Relaxed structures: Ti3Nb3Al10

In Ti3Nb3Al10, one Nb atom in 6 (next to 12 Al) was replaced by Zr, Hf or Ta. All runs used one cell of 32 atoms, in which the atoms and the lattice relaxed.

Ti3Nb3Al10 (Cmmm), relaxed in r2SCAN:
{"group": "Cmmm", "cell": {"a": 7.832, "b": 16.65, "c": 3.912}, "sites": [["Al", "4e", 0.25, 0.25, 0], ["Al", "4i", 0, 0.123, 0], ["Al", "4i", 0, 0.3766, 0], ["Al", "8q", 0.2474, 0.1231, 0.5], ["Nb", "2c", 0, 0.5, 0.5], ["Nb", "4j", 0, 0.2511, 0.5], ["Ti", "2d", 0, 0, 0.5], ["Ti", "4g", 0.2483, 0, 0]]}

Ti3Nb3Al10 (Cmmm), relaxed in PBEsol:
{"group": "Cmmm", "cell": {"a": 7.793, "b": 16.606, "c": 3.896}, "sites": [["Al", "4e", 0.25, 0.25, 0], ["Al", "4i", 0, 0.1226, 0], ["Al", "4i", 0, 0.3771, 0], ["Al", "8q", 0.2476, 0.1227, 0.5], ["Nb", "2c", 0, 0.5, 0.5], ["Nb", "4j", 0, 0.2508, 0.5], ["Ti", "2d", 0, 0, 0.5], ["Ti", "4g", 0.2484, 0, 0]]}

Ti3Nb3Al10 (Cmmm), relaxed in HSE06:
{"group": "Cmmm", "cell": {"a": 7.818, "b": 16.671, "c": 3.902}, "sites": [["Al", "4e", 0.25, 0.25, 0], ["Al", "4i", 0, 0.1224, 0], ["Al", "4i", 0, 0.377, 0], ["Al", "8q", 0.2473, 0.1226, 0.5], ["Nb", "2c", 0, 0.5, 0.5], ["Nb", "4j", 0, 0.2511, 0.5], ["Ti", "2d", 0, 0, 0.5], ["Ti", "4g", 0.2485, 0, 0]]}

Ti3Nb3Al10 (Cmmm), relaxed in HSEsol:
{"group": "Cmmm", "cell": {"a": 7.773, "b": 16.574, "c": 3.88}, "sites": [["Al", "4e", 0.25, 0.25, 0], ["Al", "4i", 0, 0.1223, 0], ["Al", "4i", 0, 0.3771, 0], ["Al", "8q", 0.2472, 0.1225, 0.5], ["Nb", "2c", 0, 0.5, 0.5], ["Nb", "4j", 0, 0.2511, 0.5], ["Ti", "2d", 0, 0, 0.5], ["Ti", "4g", 0.2484, 0, 0]]}

Zr substituting for Nb (next to 12 Al) in Ti3Nb3Al10 (Cmmm), 1 in 6, relaxed in r2SCAN:
32
Lattice="0 0 -7.8604 -7.8547 0 0 -3.9273 8.354 0" pbc="T T T"
Al -3.927 2.045 -7.854
Ti -7.855 0.034 -5.895
Al -5.873 2.041 -5.895
Al -1.982 2.041 -5.895
Zr -7.855 4.202 -5.895
Nb -3.927 4.171 -5.895
Al -9.876 6.312 -5.895
Al -5.833 6.312 -5.895
Nb -7.855 8.297 -5.895
Al -7.855 2.048 -3.913
Al -3.927 2.045 -3.937
Al -5.866 4.177 -3.911
Al -1.989 4.177 -3.911
Al -7.855 6.298 -3.899
Al -3.927 6.314 -3.922
Ti -9.829 8.352 -3.92
Ti -5.88 8.352 -3.92
Ti -7.855 0.046 -1.965
Al -5.898 2.051 -1.965
Al -1.957 2.051 -1.965
Nb -7.855 4.184 -1.965
Nb -3.927 4.152 -1.965
Al -9.854 6.304 -1.965
Al -5.855 6.304 -1.965
Nb -7.855 8.341 -1.965
Al -7.855 2.048 -0.017
Al -5.866 4.177 -0.019
Al -1.989 4.177 -0.019
Al -7.855 6.298 -0.031
Al -3.927 6.314 -0.008
Ti -9.829 8.352 -0.01
Ti -5.88 8.352 -0.01

Zr substituting for Nb (next to 12 Al) in Ti3Nb3Al10 (Cmmm), 1 in 6, relaxed in PBEsol:
32
Lattice="0 0 -7.8311 -7.8196 0 0 -3.9098 8.3216 0" pbc="T T T"
Al -3.91 2.03 -7.823
Ti -7.82 0.038 -5.873
Al -5.846 2.026 -5.873
Al -1.974 2.026 -5.873
Zr -7.82 4.185 -5.873
Nb -3.91 4.155 -5.873
Al -9.833 6.294 -5.873
Al -5.807 6.294 -5.873
Nb -7.82 8.261 -5.873
Al -7.82 2.034 -3.901
Al -3.91 2.03 -3.924
Al -5.84 4.162 -3.897
Al -1.979 4.162 -3.897
Al -7.82 6.28 -3.882
Al -3.91 6.296 -3.905
Ti -9.785 8.319 -3.906
Ti -5.854 8.319 -3.906
Ti -7.82 0.052 -1.958
Al -5.87 2.037 -1.958
Al -1.95 2.037 -1.958
Nb -3.91 4.133 -1.958
Nb -7.82 4.162 -1.958
Al -9.809 6.286 -1.958
Al -5.83 6.286 -1.958
Nb -7.82 8.314 -1.958
Al -7.82 2.034 -0.014
Al -5.84 4.162 -0.018
Al -1.979 4.162 -0.018
Al -7.82 6.28 -0.033
Al -3.91 6.296 -0.01
Ti -9.785 8.319 -0.01
Ti -5.854 8.319 -0.01

Zr substituting for Nb (next to 12 Al) in Ti3Nb3Al10 (Cmmm), 1 in 6, relaxed in HSE06:
32
Lattice="0 0 -7.8387 -7.8438 0 0 -3.9219 8.3704 0" pbc="T T T"
Al -3.922 2.04 -7.831
Ti -7.844 0.034 -5.879
Al -5.858 2.036 -5.879
Al -1.986 2.036 -5.879
Zr -7.844 4.215 -5.879
Nb -3.922 4.193 -5.879
Al -9.868 6.335 -5.879
Al -5.819 6.335 -5.879
Nb -7.844 8.291 -5.879
Ti -5.89 0.001 -3.909
Ti -1.953 0.001 -3.909
Al -7.844 2.044 -3.904
Al -3.922 2.04 -3.927
Al -5.855 4.181 -3.901
Al -1.989 4.181 -3.901
Al -7.844 6.314 -3.888
Al -3.922 6.343 -3.911
Ti -7.844 0.052 -1.96
Al -5.884 2.047 -1.96
Al -1.96 2.047 -1.96
Nb -7.844 4.196 -1.96
Nb -3.922 4.171 -1.96
Al -9.846 6.325 -1.96
Al -5.841 6.325 -1.96
Nb -7.844 8.337 -1.96
Ti -5.89 0.001 -0.01
Ti -1.953 0.001 -0.01
Al -7.844 2.044 -0.016
Al -5.855 4.181 -0.018
Al -1.989 4.181 -0.018
Al -7.844 6.314 -0.031
Al -3.922 6.343 -0.009

Zr substituting for Nb (next to 12 Al) in Ti3Nb3Al10 (Cmmm), 1 in 6, relaxed in HSEsol:
32
Lattice="0 0 -7.7919 -7.7974 0 0 -3.8987 8.3223 0" pbc="T T T"
Al -3.899 2.029 -7.785
Ti -7.797 0.029 -5.844
Al -5.826 2.024 -5.844
Al -1.971 2.024 -5.844
Zr -7.797 4.191 -5.844
Nb -3.899 4.167 -5.844
Al -9.807 6.299 -5.844
Al -5.788 6.299 -5.844
Nb -7.797 8.251 -5.844
Ti -5.857 0.001 -3.886
Ti -1.941 0.001 -3.886
Al -7.797 2.031 -3.88
Al -3.899 2.029 -3.903
Al -5.821 4.157 -3.878
Al -1.976 4.157 -3.878
Al -7.797 6.279 -3.867
Al -3.899 6.306 -3.888
Ti -7.797 0.046 -1.948
Al -5.85 2.035 -1.948
Al -1.947 2.035 -1.948
Nb -3.899 4.148 -1.948
Nb -7.797 4.176 -1.948
Al -9.787 6.29 -1.948
Al -5.808 6.29 -1.948
Nb -7.797 8.289 -1.948
Ti -5.857 0.001 -0.01
Ti -1.941 0.001 -0.01
Al -7.797 2.031 -0.016
Al -5.821 4.157 -0.018
Al -1.976 4.157 -0.018
Al -7.797 6.279 -0.029
Al -3.899 6.306 -0.008

Hf substituting for Nb (next to 12 Al) in Ti3Nb3Al10 (Cmmm), 1 in 6, relaxed in r2SCAN:
32
Lattice="0 0 -7.8553 -7.8503 0 0 -3.9252 8.3432 0" pbc="T T T"
Al -3.925 2.046 -7.851
Ti -7.85 0.016 -5.891
Al -5.88 2.045 -5.891
Al -1.97 2.045 -5.891
Hf -7.85 4.193 -5.891
Nb -3.925 4.165 -5.891
Al -9.859 6.297 -5.891
Al -5.841 6.297 -5.891
Nb -7.85 8.305 -5.891
Al -3.925 2.046 -3.932
Al -7.85 2.051 -3.918
Al -5.869 4.172 -3.914
Al -1.981 4.172 -3.914
Al -7.85 6.285 -3.907
Al -3.925 6.304 -3.92
Ti -9.824 8.342 -3.92
Ti -5.877 8.342 -3.92
Ti -7.85 0.047 -1.964
Al -5.896 2.05 -1.964
Al -1.954 2.05 -1.964
Nb -3.925 4.148 -1.964
Nb -7.85 4.18 -1.964
Al -9.847 6.294 -1.964
Al -5.853 6.294 -1.964
Nb -7.85 8.325 -1.964
Al -7.85 2.051 -0.01
Al -5.869 4.172 -0.014
Al -1.981 4.172 -0.014
Al -7.85 6.285 -0.021
Al -3.925 6.304 -0.008
Ti -9.824 8.342 -0.008
Ti -5.877 8.342 -0.008

Hf substituting for Nb (next to 12 Al) in Ti3Nb3Al10 (Cmmm), 1 in 6, relaxed in PBEsol:
32
Lattice="0 0 -7.8239 -7.8167 0 0 -3.9084 8.3142 0" pbc="T T T"
Al -3.908 2.031 -7.819
Ti -7.817 0.018 -5.868
Al -5.853 2.03 -5.868
Al -1.963 2.03 -5.868
Hf -7.817 4.178 -5.868
Nb -3.908 4.152 -5.868
Al -9.816 6.282 -5.868
Al -5.817 6.282 -5.868
Nb -7.817 8.274 -5.868
Al -7.817 2.037 -3.903
Al -3.908 2.031 -3.917
Al -5.844 4.158 -3.898
Al -1.973 4.158 -3.898
Al -7.817 6.27 -3.889
Al -3.908 6.288 -3.903
Ti -9.782 8.313 -3.904
Ti -5.852 8.313 -3.904
Ti -7.817 0.049 -1.956
Al -5.869 2.036 -1.956
Al -1.948 2.036 -1.956
Nb -3.908 4.133 -1.956
Nb -7.817 4.161 -1.956
Al -9.804 6.28 -1.956
Al -5.83 6.28 -1.956
Nb -7.817 8.301 -1.956
Al -7.817 2.037 -0.009
Al -5.844 4.158 -0.014
Al -1.973 4.158 -0.014
Al -7.817 6.27 -0.023
Al -3.908 6.288 -0.009
Ti -9.782 8.313 -0.008
Ti -5.852 8.313 -0.008

Hf substituting for Nb (next to 12 Al) in Ti3Nb3Al10 (Cmmm), 1 in 6, relaxed in HSE06:
32
Lattice="0 0 -7.8333 -7.8408 0 0 -3.9204 8.3658 0" pbc="T T T"
Al -3.92 2.042 -7.829
Ti -7.841 0.017 -5.875
Al -5.865 2.041 -5.875
Al -1.976 2.041 -5.875
Hf -7.841 4.206 -5.875
Nb -3.92 4.188 -5.875
Al -9.852 6.325 -5.875
Al -5.829 6.325 -5.875
Nb -7.841 8.312 -5.875
Ti -5.889 0.001 -3.908
Ti -1.952 0.001 -3.908
Al -7.841 2.048 -3.904
Al -3.92 2.042 -3.921
Al -5.856 4.179 -3.901
Al -1.984 4.179 -3.901
Al -7.841 6.308 -3.895
Al -3.92 6.335 -3.909
Ti -7.841 0.049 -1.958
Al -5.883 2.047 -1.958
Al -1.958 2.047 -1.958
Nb -7.841 4.197 -1.958
Nb -3.92 4.171 -1.958
Al -9.84 6.32 -1.958
Al -5.841 6.32 -1.958
Nb -7.841 8.328 -1.958
Ti -5.889 0.001 -0.009
Ti -1.952 0.001 -0.009
Al -7.841 2.048 -0.012
Al -5.856 4.179 -0.016
Al -1.984 4.179 -0.016
Al -7.841 6.308 -0.022
Al -3.92 6.335 -0.007

Hf substituting for Nb (next to 12 Al) in Ti3Nb3Al10 (Cmmm), 1 in 6, relaxed in HSEsol:
32
Lattice="0 0 -7.7916 -7.7927 0 0 -3.8964 8.3097 0" pbc="T T T"
Al -3.896 2.027 -7.788
Ti -7.793 0.02 -5.844
Al -5.832 2.026 -5.844
Al -1.961 2.026 -5.844
Hf -7.793 4.178 -5.844
Nb -3.896 4.156 -5.844
Al -9.792 6.285 -5.844
Al -5.794 6.285 -5.844
Nb -7.793 8.261 -5.844
Ti -5.854 0 -3.887
Ti -1.938 0 -3.887
Al -7.793 2.032 -3.883
Al -3.896 2.027 -3.899
Al -5.822 4.152 -3.881
Al -1.971 4.152 -3.881
Al -7.793 6.268 -3.875
Al -3.896 6.293 -3.89
Ti -7.793 0.045 -1.948
Al -5.85 2.032 -1.948
Al -1.943 2.032 -1.948
Nb -3.896 4.14 -1.948
Nb -7.793 4.168 -1.948
Al -9.779 6.279 -1.948
Al -5.807 6.279 -1.948
Nb -7.793 8.277 -1.948
Ti -5.854 0 -0.009
Ti -1.938 0 -0.009
Al -7.793 2.032 -0.013
Al -5.822 4.152 -0.015
Al -1.971 4.152 -0.015
Al -7.793 6.268 -0.021
Al -3.896 6.293 -0.006

Ta substituting for Nb (next to 12 Al) in Ti3Nb3Al10 (Cmmm), 1 in 6, relaxed in r2SCAN:
32
Lattice="0 0 -7.8218 -7.8315 0 0 -3.9158 8.3216 0" pbc="T T T"
Ti -5.887 0 -7.821
Ti -1.945 0 -7.821
Al -7.832 2.05 -7.818
Al -7.832 6.266 -7.813
Nb -3.916 0.021 -5.866
Al -5.902 2.054 -5.866
Al -1.93 2.054 -5.866
Nb -3.916 4.141 -5.866
Ta -7.832 4.175 -5.866
Al -9.801 6.268 -5.866
Al -5.863 6.268 -5.866
Ti -3.916 8.304 -5.866
Ti -5.887 0 -3.912
Ti -1.945 0 -3.912
Al -7.832 2.05 -3.915
Al -3.916 2.055 -3.907
Al -9.788 4.161 -3.912
Al -5.875 4.161 -3.912
Al -7.832 6.266 -3.92
Al -3.916 6.274 -3.911
Ti 0 0.001 -1.955
Al -5.895 2.05 -1.955
Al -1.937 2.05 -1.955
Nb -3.916 4.145 -1.955
Nb -7.832 4.181 -1.955
Al -9.81 6.272 -1.955
Al -5.854 6.272 -1.955
Nb -7.832 8.314 -1.955
Al -3.916 2.055 -0.004
Al -9.788 4.161 0.001
Al -5.875 4.161 0.001
Al -3.916 6.274 0.001

Ta substituting for Nb (next to 12 Al) in Ti3Nb3Al10 (Cmmm), 1 in 6, relaxed in PBEsol:
32
Lattice="0 0 -7.7894 -7.795 0 0 -3.8975 8.2992 0" pbc="T T T"
Ti -5.858 0 -7.788
Ti -1.937 0 -7.788
Al -7.795 2.037 -7.786
Al -7.795 6.256 -7.782
Nb -3.898 0.017 -5.842
Al -5.871 2.04 -5.842
Al -1.924 2.04 -5.842
Nb -3.898 4.136 -5.842
Ta -7.795 4.162 -5.842
Al -9.753 6.259 -5.842
Al -5.837 6.259 -5.842
Ti -3.898 8.28 -5.842
Ti -5.858 0 -3.896
Ti -1.937 0 -3.896
Al -7.795 2.037 -3.898
Al -3.898 2.042 -3.891
Al -5.847 4.149 -3.895
Al -1.948 4.149 -3.895
Al -7.795 6.256 -3.902
Al -3.898 6.265 -3.895
Ti 0 0.001 -1.947
Al -5.865 2.037 -1.947
Al -1.93 2.037 -1.947
Nb -3.898 4.139 -1.947
Nb -7.795 4.166 -1.947
Al -9.762 6.262 -1.947
Al -5.828 6.262 -1.947
Nb -7.795 8.291 -1.947
Al -3.898 2.042 -0.004
Al -5.847 4.149 0
Al -1.948 4.149 0
Al -3.898 6.265 0

Ta substituting for Nb (next to 12 Al) in Ti3Nb3Al10 (Cmmm), 1 in 6, relaxed in HSE06:
32
Lattice="0 0 -7.8063 -7.8187 0 0 -3.9093 8.3317 0" pbc="T T T"
Al -7.819 2.041 -7.804
Al -7.819 6.281 -7.796
Al -3.909 6.292 -7.805
Nb -3.909 0.029 -5.855
Al -5.893 2.046 -5.855
Al -1.926 2.046 -5.855
Nb -3.909 4.141 -5.855
Ta -7.819 4.175 -5.855
Al -9.785 6.286 -5.855
Al -5.853 6.286 -5.855
Ti -3.909 8.318 -5.855
Ti -5.875 0 -3.904
Ti -1.944 0 -3.904
Al -7.819 2.041 -3.905
Al -3.909 2.05 -3.897
Al -9.773 4.167 -3.902
Al -5.864 4.167 -3.902
Al -7.819 6.281 -3.913
Al -3.909 6.292 -3.904
Ti -7.819 0.002 -1.952
Al -5.885 2.042 -1.952
Al -1.933 2.042 -1.952
Nb -3.909 4.149 -1.952
Nb -7.819 4.185 -1.952
Al -9.794 6.288 -1.952
Al -5.843 6.288 -1.952
Nb -7.819 8.323 -1.952
Ti -5.875 0 0.001
Ti -1.944 0 0.001
Al -3.909 2.05 -0.006
Al -9.773 4.167 -0.001
Al -5.864 4.167 -0.001

Ta substituting for Nb (next to 12 Al) in Ti3Nb3Al10 (Cmmm), 1 in 6, relaxed in HSEsol:
32
Lattice="0 0 -7.7601 -7.773 0 0 -3.8865 8.2839 0" pbc="T T T"
Al -7.773 2.028 -7.759
Al -7.773 6.246 -7.75
Al -3.886 6.258 -7.758
Nb -3.886 0.028 -5.82
Al -5.858 2.033 -5.82
Al -1.915 2.033 -5.82
Nb -3.886 4.116 -5.82
Ta -7.773 4.151 -5.82
Al -9.729 6.252 -5.82
Al -5.817 6.252 -5.82
Ti -3.887 8.275 -5.82
Ti -5.841 -0.001 -3.881
Ti -1.932 -0.001 -3.881
Al -7.773 2.028 -3.881
Al -3.887 2.037 -3.874
Al -9.716 4.143 -3.879
Al -5.83 4.143 -3.879
Al -7.773 6.246 -3.89
Al -3.886 6.258 -3.882
Ti 0 0 -1.94
Al -5.851 2.029 -1.94
Al -1.922 2.029 -1.94
Nb -3.886 4.125 -1.94
Nb -7.773 4.162 -1.94
Al -9.737 6.254 -1.94
Al -5.809 6.254 -1.94
Nb -7.773 8.275 -1.94
Ti -5.841 -0.001 0.001
Ti -1.932 -0.001 0.001
Al -3.887 2.037 -0.006
Al -9.716 4.143 -0.001
Al -5.83 4.143 -0.001
